Crystal record: Mg2Zn3Se4Te (R3m)

The starting structure is that of ZnSe (F-43m), with 1/5 of the Se replaced by Te and 2/5 of the Zn replaced by Mg in one ordered arrangement.

Structure relaxed by HSE06 in our DFT code. Also run on that structure: r2SCAN+SOC (our DFT code) and the hybrid HSEsol+SOC (our DFT code). Relaxed separately: r2SCAN (our DFT code).

Computing times, on virtual CPUs of a shared AMD EPYC server
Method | k-points | One run
HSE06 (our DFT code) | 7×7×7 | 69 s on 16 CPUs
HSE06 (VASP) | 4×4×4 | not given
r2SCAN (our DFT code) | 7×7×7 | 2.6 min on 1 CPU
r2SCAN+SOC (our DFT code) | 7×7×7 | 2.1 min on 4 CPUs
HSEsol+SOC (our DFT code) | 4×4×4 | 6.2 min on 12 CPUs
One run is the wall time to compute the 10-atom cell from scratch, at fixed geometry with those k-points, plus any analysis of its bands, orbitals and charges, which differs between methods. Semilocal runs correct the energies, forces and stresses of HSE06 (VASP) and HSEsol+SOC (our DFT code) for a coarse k-mesh, and a single run's time leaves them out.

HSEsol is HSE06's screened hybrid on PBEsol in place of PBE.

Trigonal, R3m (No. 160, hexagonal axes), with a = 4.156 Å, c = 51.496 Å
Mg 3a (0, 0, 0.8058), 3a (0, 0, 0.3947)
Zn 3a (0, 0, 0.9963), 3a (0, 0, 0.6002), 3a (0, 0, 0.2042)
Se 3a (0, 0, 0.6481), 3a (0, 0, 0.2521), 3a (0, 0, 0.8558), 3a (0, 0, 0.0442)
Te 3a (0, 0, 0.4486)

Zn has 4 Se at 2.47 to 2.52 Å.

At 0 K, PBEsol in our DFT code finds no imaginary vibration at the zone centre.

Band gap (eV): HSE06 gives 1.53, r2SCAN gives 1.13, r2SCAN+SOC gives 0.85, HSEsol+SOC gives 1.12
Formation energy (eV/atom): HSE06 gives −0.975, r2SCAN gives −0.968
Volume per atom (Å³): HSE06 gives 25.68, r2SCAN gives 25.39
Harmonic-mean electron mass (m_e): r2SCAN gives 0.152, r2SCAN+SOC gives 0.149, HSEsol+SOC gives 0.145
Harmonic-mean hole mass (m_e): r2SCAN gives 0.47, r2SCAN+SOC gives 0.43, HSEsol+SOC gives 0.40

In HSE06 the gap is direct; the valence edge is mainly Te p; the conduction edge is mainly Zn s and Se s. SOGGA in the program VASP disagrees on the formation energy, giving −0.704 eV/atom.